Relaxed structures: Ta5Nb4Pt

Films of Ta5Nb4Pt were cut with (110) or (101) faces. Each has the bulk's composition, and bare surfaces. Indices refer to the conventional cell of the ordered crystal (P4/mmm). On the cubic axes of the simpler crystal in which Nb and Pt aren't told apart, (110) is of the type {110} and (101) is of the type {510}. The in-plane lattice was held at the bulk's, and all atoms relaxed.

Ta5Nb4Pt (P4/mmm), relaxed in PBEsol:
{"group": "P4/mmm", "cell": {"a": 3.284, "c": 16.061}, "sites": [["Nb", "2h", 0.5, 0.5, 0.1011], ["Nb", "2h", 0.5, 0.5, 0.3048], ["Pt", "1d", 0.5, 0.5, 0.5], ["Ta", "1a", 0, 0, 0], ["Ta", "2g", 0, 0, 0.2052], ["Ta", "2g", 0, 0, 0.4027]]}

The (110) surface of Ta5Nb4Pt (P4/mmm), 9.3 Å film, relaxed in r2SCAN:
40
Lattice="16.1731 0 0 0 4.6803 0 0 0 19.9643" pbc="T T F"
Nb 4.926 0 6.472
Pt 8.087 0 6.503
Nb 11.247 0 6.472
Nb 1.626 0 6.587
Nb 14.547 0 6.587
Ta 0 2.34 6.632
Ta 3.381 2.34 6.612
Ta 6.536 2.34 6.609
Ta 9.637 2.34 6.609
Ta 12.792 2.34 6.612
Ta 6.527 0 8.733
Ta 9.646 0 8.733
Ta 0 0 8.822
Ta 3.339 0 8.803
Ta 12.834 0 8.803
Nb 1.663 2.34 8.809
Nb 4.965 2.34 8.82
Nb 11.208 2.34 8.82
Nb 14.51 2.34 8.809
Pt 8.087 2.34 9.002
Pt 8.087 0 10.962
Nb 4.965 0 11.144
Nb 11.208 0 11.144
Ta 0 2.34 11.143
Nb 1.663 0 11.156
Nb 14.51 0 11.156
Ta 3.339 2.34 11.162
Ta 6.527 2.34 11.231
Ta 9.646 2.34 11.231
Ta 12.834 2.34 11.162
Ta 0 0 13.332
Ta 3.381 0 13.352
Ta 6.536 0 13.356
Ta 9.637 0 13.356
Ta 12.792 0 13.352
Nb 1.626 2.34 13.377
Nb 14.547 2.34 13.377
Nb 4.926 2.34 13.492
Pt 8.087 2.34 13.462
Nb 11.247 2.34 13.492

The (110) surface of Ta5Nb4Pt (P4/mmm), 9.3 Å film, relaxed in PBEsol:
40
Lattice="16.0616 0 0 0 4.6449 0 0 0 19.9643" pbc="T T F"
Nb 4.882 0 6.502
Pt 8.031 0 6.506
Nb 11.18 0 6.502
Nb 1.613 0 6.612
Nb 14.448 0 6.612
Ta 0 2.322 6.646
Ta 3.346 2.322 6.631
Ta 6.493 2.322 6.619
Ta 9.569 2.322 6.619
Ta 12.716 2.322 6.631
Ta 6.483 0 8.736
Ta 9.578 0 8.736
Ta 0 0 8.831
Ta 3.314 0 8.813
Ta 12.747 0 8.813
Nb 1.647 2.322 8.818
Nb 4.927 2.322 8.828
Nb 11.135 2.322 8.828
Nb 14.415 2.322 8.818
Pt 8.031 2.322 9.003
Pt 8.031 0 10.961
Nb 1.647 0 11.147
Nb 4.927 0 11.136
Nb 11.135 0 11.136
Nb 14.415 0 11.147
Ta 0 2.322 11.134
Ta 3.314 2.322 11.151
Ta 6.483 2.322 11.228
Ta 9.578 2.322 11.228
Ta 12.747 2.322 11.151
Ta 0 0 13.319
Ta 3.346 0 13.334
Ta 6.493 0 13.345
Ta 9.569 0 13.345
Ta 12.716 0 13.334
Nb 1.613 2.322 13.353
Nb 14.448 2.322 13.353
Nb 4.882 2.322 13.463
Pt 8.031 2.322 13.459
Nb 11.18 2.322 13.463

The (101) surface of Ta5Nb4Pt (P4/mmm), 9.6 Å film, relaxed in r2SCAN:
30
Lattice="16.5082 0 0 0 3.3095 0 0 0 22.0218" pbc="T T F"
Ta 9.463 0 6.726
Nb 1.455 1.655 6.718
Ta 12.72 0 7.304
Nb 4.684 1.655 7.272
Pt 7.566 1.655 7.697
Ta 16.023 0 7.791
Nb 10.733 1.655 8.351
Ta 2.633 0 8.513
Nb 13.997 1.655 9.006
Ta 5.716 0 9.127
Ta 8.733 0 9.615
Nb 0.672 1.655 9.731
Ta 11.952 0 10.269
Nb 3.868 1.655 10.439
Ta 15.185 0 11.011
Pt 6.931 1.655 11.011
Nb 9.994 1.655 11.583
Ta 1.91 0 11.753
Nb 13.19 1.655 12.291
Ta 5.129 0 12.407
Ta 8.146 0 12.895
Nb 16.373 1.655 13.016
Ta 11.229 0 13.509
Nb 3.129 1.655 13.671
Ta 14.347 0 14.231
Pt 6.296 1.655 14.325
Ta 1.142 0 14.718
Nb 9.178 1.655 14.75
Ta 4.399 0 15.296
Nb 12.406 1.655 15.303

The (101) surface of Ta5Nb4Pt (P4/mmm), 9.6 Å film, relaxed in PBEsol:
30
Lattice="16.394 0 0 0 3.2844 0 0 0 22.0218" pbc="T T F"
Ta 9.42 0 6.745
Nb 1.433 1.642 6.745
Ta 12.629 0 7.323
Nb 4.616 1.642 7.3
Pt 7.513 1.642 7.697
Ta 15.901 0 7.809
Nb 10.669 1.642 8.384
Ta 2.614 0 8.532
Nb 13.9 1.642 9.027
Ta 5.691 0 9.129
Ta 8.677 0 9.617
Nb 0.663 1.642 9.736
Ta 11.87 0 10.283
Nb 3.847 1.642 10.43
Ta 15.08 0 11.011
Pt 6.883 1.642 11.011
Nb 9.919 1.642 11.592
Ta 1.896 0 11.739
Nb 13.103 1.642 12.286
Ta 5.089 0 12.404
Ta 8.075 0 12.892
Nb 16.26 1.642 12.994
Ta 11.152 0 13.49
Nb 3.097 1.642 13.638
Ta 14.259 0 14.213
Pt 6.253 1.642 14.325
Ta 1.137 0 14.699
Nb 9.15 1.642 14.722
Ta 4.346 0 15.277
Nb 12.333 1.642 15.277
